Relaxed structures: KTlAu2Te2

In KTlAu2Te2, a fraction x of the K atoms was replaced by Rb. Every composition used one cell of 12 atoms with 2 of these sites, and the atoms and the lattice relaxed.

KTlAu2Te2 (C2/m), relaxed in r2SCAN:
{"group": "C2/m", "cell": {"a": 8.133, "b": 4.713, "c": 9.661, "beta": 90.02}, "sites": [["Au", "4i", 0.168, 0.5, 0.2606], ["K", "2a", 0, 0, 0], ["Te", "4i", 0.1664, 0.5, 0.7489], ["Tl", "2c", 0, 0, 0.5]]}

KTlAu2Te2 (C2/m), relaxed in PBEsol:
{"group": "C2/m", "cell": {"a": 8.053, "b": 4.67, "c": 9.455, "beta": 90.02}, "sites": [["Au", "4i", 0.1681, 0.5, 0.2674], ["K", "2a", 0, 0, 0], ["Te", "4i", 0.1664, 0.5, 0.7452], ["Tl", "2c", 0, 0, 0.5]]}

RbTlAu2Te2 (C2/m), relaxed in r2SCAN:
{"group": "C2/m", "cell": {"a": 8.153, "b": 4.724, "c": 9.982, "beta": 90.01}, "sites": [["Au", "4i", 0.168, 0.5, 0.2707], ["Rb", "2a", 0, 0, 0], ["Te", "4i", 0.1664, 0.5, 0.74], ["Tl", "2c", 0, 0, 0.5]]}

RbTlAu2Te2 (C2/m), relaxed in PBEsol:
{"group": "C2/m", "cell": {"a": 8.069, "b": 4.679, "c": 9.75, "beta": 90.0}, "sites": [["Au", "4i", 0.1681, 0.5, 0.2772], ["Rb", "2a", 0, 0, 0], ["Te", "4i", 0.1663, 0.5, 0.7371], ["Tl", "2c", 0, 0, 0.5]]}
